Relaxed structures: SnSTe

In SnSTe, every Sn atom was replaced by Nb, Mo or Hf. Each began in the structure of SnSTe, and the atoms and the lattice relaxed within its symmetry.

HfSTe (F-43m), relaxed in PBE (VASP) (doubtful):
{"group": "F-43m", "cell": {"a": 11.07}, "sites": [["Hf", "16e", 0.1327, 0.1327, 0.1327], ["S", "16e", 0.1366, 0.1366, 0.3634], ["Te", "16e", 0.1299, 0.1299, 0.8701]]}

MoSTe (F-43m), held on the lattice of SnSTe, relaxed in PBE (VASP):
{"group": "F-43m", "cell": {"a": 11.258}, "sites": [["Mo", "16e", 0.1586, 0.1586, 0.1586], ["S", "16e", 0.1335, 0.1335, 0.3665], ["Te", "16e", 0.1088, 0.1088, 0.8912]]}
